Relaxed structures: Zn2GeSe3

In Zn2GeSe3, every Se atom was replaced by O or Te. Each began in the structure of Zn2GeSe3, and the atoms and the lattice relaxed within its symmetry.

Zn2GeO3 (P3m1), unstable to distortion according to a learned potential, relaxed in rev-vdW-DF2 (VASP):
{"group": "P3m1", "cell": {"a": 3.273, "c": 8.691}, "sites": [["Ge", "1a", 0, 0, 0.0015], ["O", "1a", 0, 0, 0.2853], ["O", "1b", "1/3", "2/3", 0.8847], ["O", "1c", "2/3", "1/3", 0.5846], ["Zn", "1b", "1/3", "2/3", 0.6467], ["Zn", "1c", "2/3", "1/3", 0.3472]]}
